Relaxed structures: ScN

The crystal structure of ScN was changed from rocksalt to WC type or NiAs type. The composition was held, and the atoms and the lattice relaxed within each structure's symmetry.

ScN (P-6m2), unstable to distortion according to a learned potential, relaxed in PBEsol (VASP):
{"group": "P-6m2", "cell": {"a": 3.078, "c": 2.802}, "sites": [["N", "1d", "1/3", "2/3", 0.5], ["Sc", "1a", 0, 0, 0]]}
